Relaxed structures: Hf2AlSi2

In Hf2AlSi2, every Al atom was replaced by Mg, Ga or In. Each began in the structure of Hf2AlSi2, and the atoms and the lattice relaxed within its symmetry.

Hf2AlSi2 (Immm), relaxed in PBEsol (VASP):
{"group": "Immm", "cell": {"a": 3.83, "b": 5.56, "c": 7.706}, "sites": [["Al", "2b", 0, 0.5, 0.5], ["Hf", "4i", 0, 0, 0.2908], ["Si", "4g", 0, 0.2873, 0]]}

Hf2MgSi2 (Immm), relaxed in PBEsol (VASP):
{"group": "Immm", "cell": {"a": 3.952, "b": 5.57, "c": 7.812}, "sites": [["Hf", "4i", 0, 0, 0.2968], ["Mg", "2b", 0, 0.5, 0.5], ["Si", "4g", 0, 0.2876, 0]]}

Hf2GaSi2 (Immm), relaxed in PBEsol (VASP):
{"group": "Immm", "cell": {"a": 3.743, "b": 5.781, "c": 7.619}, "sites": [["Ga", "2b", 0, 0.5, 0.5], ["Hf", "4i", 0, 0, 0.2836], ["Si", "4g", 0, 0.2956, 0]]}

Hf2InSi2 (Immm), relaxed in PBEsol (VASP):
{"group": "Immm", "cell": {"a": 3.982, "b": 5.838, "c": 7.631}, "sites": [["Hf", "4i", 0, 0, 0.2915], ["In", "2b", 0, 0.5, 0.5], ["Si", "4g", 0, 0.2992, 0]]}

Hf2InSi2 (Immm), held on the lattice of Hf2AlSi2, relaxed in r2SCAN (VASP):
{"group": "Immm", "cell": {"a": 3.839, "b": 5.559, "c": 7.751}, "sites": [["Hf", "4i", 0, 0, 0.293], ["In", "2b", 0, 0.5, 0.5], ["Si", "4g", 0, 0.2976, 0]]}

Hf2InSi2 (Immm), held on the lattice of Hf2AlSi2, relaxed in PBEsol (VASP):
{"group": "Immm", "cell": {"a": 3.829, "b": 5.562, "c": 7.706}, "sites": [["Hf", "4i", 0, 0, 0.2926], ["In", "2b", 0, 0.5, 0.5], ["Si", "4g", 0, 0.2973, 0]]}
